Relaxed structures: AgAlTe2

A uniaxial stress strained AgAlTe2 along [100]. Positive strain is tensile. The atoms and the rest of the lattice relaxed, so that the only stress is the imposed one.

AgAlTe2 (I-42d), relaxed in LDA:
{"group": "I-42d", "cell": {"a": 6.206, "c": 12.033}, "sites": [["Ag", "4a", 0, 0, 0], ["Al", "4b", 0, 0, 0.5], ["Te", "8d", 0.2363, 0.75, 0.625]]}

AgAlTe2 (I-42d), -1.5% uniaxial strain along [100], relaxed in LDA:
{"group": "I2_12_12_1", "cell": {"a": 6.113, "b": 6.239, "c": 12.115}, "sites": [["Ag", "4c", 0, 0.25, 0.6246], ["Al", "4c", 0, 0.25, 0.1253], ["Te", "4a", 0.237, 0, 0.25], ["Te", "4b", 0.25, 0.486, 0]]}

AgAlTe2 (I-42d), +1.5% uniaxial strain along [100], relaxed in LDA:
{"group": "I2_12_12_1", "cell": {"a": 6.174, "b": 6.299, "c": 11.951}, "sites": [["Ag", "4c", 0, 0.25, 0.6246], ["Al", "4c", 0, 0.25, 0.1254], ["Te", "4a", 0.2367, 0.5, 0.25], ["Te", "4b", 0.25, 0.0145, 0]]}

AgAlTe2 (I-42d), +3% uniaxial strain along [100], relaxed in LDA:
{"group": "I2_12_12_1", "cell": {"a": 6.141, "b": 6.392, "c": 11.875}, "sites": [["Ag", "4c", 0, 0.25, 0.6238], ["Al", "4c", 0, 0.25, 0.1259], ["Te", "4a", 0.2375, 0.5, 0.25], ["Te", "4b", 0.25, 0.0157, 0]]}

AgAlTe2 (I-42d), +3% uniaxial strain along [100], relaxed in r2SCAN:
{"group": "I2_12_12_1", "cell": {"a": 6.32, "b": 6.566, "c": 11.926}, "sites": [["Ag", "4c", 0, 0.25, 0.6234], ["Al", "4c", 0, 0.25, 0.1261], ["Te", "4a", 0.2291, 0.5, 0.25], ["Te", "4b", 0.25, 0.0246, 0]]}

AgAlTe2 (I-42d), +3% uniaxial strain along [100], other dimensions held, relaxed in LDA:
{"group": "I2_12_12_1", "cell": {"a": 6.206, "b": 6.392, "c": 12.033}, "sites": [["Ag", "4c", 0, 0.25, 0.6243], ["Al", "4c", 0, 0.25, 0.1256], ["Te", "4a", 0.2367, 0.5, 0.25], ["Te", "4b", 0.25, 0.0155, 0]]}
